Relaxed structures: Al2SeS

Sheets with different numbers of (0001) layers were taken from layered Al2SeS, stacked as in the bulk. Each sheet stands free in vacuum, and its atoms and in-plane lattice relaxed.

A sheet of Al2SeS (P-3m1), 1 layer, relaxed in PBE+D3(BJ):
4
Lattice="3.6398 0 0 -1.8199 3.1522 0 0 0 17.8104" pbc="T T F"
S 1.82 1.051 6.495
Al 0 2.101 7.525
Al 0 2.101 10.096
Se 1.82 1.051 11.314

A sheet of Al2SeS (P-3m1), 2 layers, relaxed in PBE+D3(BJ):
8
Lattice="3.6375 0 0 -1.8188 3.1502 0 0 0 25.8802" pbc="T T F"
S 1.819 1.05 6.492
Al 0 2.1 7.523
Al 0 2.1 10.092
Se 1.819 1.05 11.309
Se 0 2.1 14.571
Al 1.819 1.05 15.788
Al 1.819 1.05 18.358
S 0 2.1 19.389

A sheet of Al2SeS (P-3m1), 3 layers, relaxed in PBE+D3(BJ):
12
Lattice="3.6385 0 0 -1.8193 3.151 0 0 0 33.8368" pbc="T T F"
S 1.819 1.05 6.501
Al 0 2.101 7.532
Al 0 2.101 10.101
Se 1.819 1.05 11.318
Se 0 2.101 14.572
Al 1.819 1.05 15.788
Al 1.819 1.05 18.355
S 0 2.101 19.38
S 1.819 1.05 22.519
Al 0 2.101 23.545
Al 0 2.101 26.113
Se 1.819 1.05 27.332
